SnHg3STe3 (P3m1)

This crystal was derived from MgCd3STe3 (P3m1; itself made from CdTe by substitution) by replacing Mg by Sn, then replacing Cd by Hg.

The geometry is from PBEsol (VASP, 500 eV cutoff) under symmetry constraints. Values from the machine-learned potential SevenNet-l3i5 and r2SCAN (VASP) follow a separate relaxation.

Computing times, on virtual CPUs of a shared AMD EPYC server
Method | k-points | One run
PBEsol (VASP) | 10×10×3 | 2.5 min on 2 CPUs
r2SCAN (VASP) | 10×10×3 | 3 min on 8 CPUs
HSE06 (VASP) | 6×6×2 | 30 min on 16 CPUs
SevenNet-l3i5 | n/a | under 1 s on 1 CPU
One run is the wall time to compute the 8-atom cell from scratch, at fixed geometry with those k-points, plus any analysis of its bands, orbitals and charges, which differs between methods.

The formation energy's elemental references include the S8 molecule. The density of states is a broadened average over interpolated bands, and can be 20% or more from the value at the Fermi level itself.

Formation energy (eV/atom): PBEsol gives −0.157, SevenNet-l3i5 gives −0.173, r2SCAN gives −0.184
Volume per atom (Å³): PBEsol gives 32.97, SevenNet-l3i5 gives 35.99, r2SCAN gives 34.04
Bulk modulus (GPa): SevenNet-l3i5 gives 28
Density of states at E_F (states/eV per atom): PBEsol gives 0.08, r2SCAN gives 0.07

It has no band gap in PBEsol.

At 0 K, SevenNet-l3i5 finds it unstable, with imaginary vibration in a supercell of 32 atoms (down to 54i cm⁻¹).

Trigonal, P3m1 (No. 156), with a = 4.682 Å, c = 13.893 Å
Sn 1b (1/3, 2/3, 0.2095)
S 1a (0, 0, 0.2084)
Hg 1a (0, 0, 0.0208), 1a (0, 0, 0.4855), 1b (1/3, 2/3, 0.7519)
Te 1b (1/3, 2/3, 0.4244), 1a (0, 0, 0.6907), 1b (1/3, 2/3, 0.9587)